Tetragonal TiAu4Zn3 from first principles

TiAu4Zn3 was built from TiAu4Zn3 (P4/mmm) by rearranging the Ti and Zn atoms into a pattern of space group I4/mmm.

The geometry is from PBEsol (VASP, 450 eV cutoff) under symmetry constraints. Single-point runs followed with r2SCAN (VASP). Values from the machine-learned potential SevenNet-l3i5 follow a separate relaxation.

Computing times, on virtual CPUs of a shared Intel Xeon server
Method | k-points | One run
PBEsol (VASP) | 6×6×6 | 3.1 min on 8 CPUs
r2SCAN (VASP) | 6×6×6 | 9.2 min on 16 CPUs
SevenNet-l3i5 | n/a | under 1 s on 1 CPU
One run is the wall time to compute the 16-atom cell from scratch, at fixed geometry with those k-points, plus any analysis of its bands, orbitals and charges, which differs between methods.

The density of states is a broadened average over interpolated bands, and can be 20% or more from the value at the Fermi level itself. Bulk TiAu4Zn3 (I4/mmm order) was computed with parallel spins. At its relaxed geometry under PBEsol, one antiparallel start ends about 85 meV per magnetic atom higher, and no other order was tried.

The crystal is tetragonal (I4/mmm). Its primitive cell in extended XYZ format, in Å:
16
Lattice="-4.5441 4.5441 0 -4.5441 -4.5441 0 4.5441 0 6.0904" pbc="T T T"
Ti 0 0 0.205
Ti 0 0 2.84
Zn 0 0 5.919
Zn -4.544 0 3.217
Zn -2.272 2.272 6.073
Zn -2.272 -2.272 6.073
Zn -2.272 -2.272 3.063
Zn -2.272 2.272 3.063
Au -4.544 -2.131 1.523
Au -4.544 2.131 1.523
Au 0 2.272 4.568
Au 0 -2.272 4.568
Au -6.675 0 1.523
Au -2.413 0 1.523
Au 2.272 0 4.568
Au -2.272 0 4.568

Property | PBEsol | SevenNet-l3i5 | r2SCAN
Formation energy (eV/atom) | −0.251 | −0.262 | n/a
Spin moment per atom (μB) | 0.12 | n/a | 0.16
Volume per atom (Å³) | 15.72 | 16.60 | n/a
Density of states within 0.4 eV of E_F (states/eV per atom) | 0.47 | n/a | 0.39

It has no band gap in PBEsol, and the states at the Fermi level are mainly Ti d and Au d. In Quantum ESPRESSO, PBEsol converged to another spin state.

At 0 K, SevenNet-l3i5 finds it unstable, with imaginary vibration at the zone centre (down to 26i cm⁻¹). In PBEsol another ordering, of space group P4/mmm, lies 26 meV/atom lower.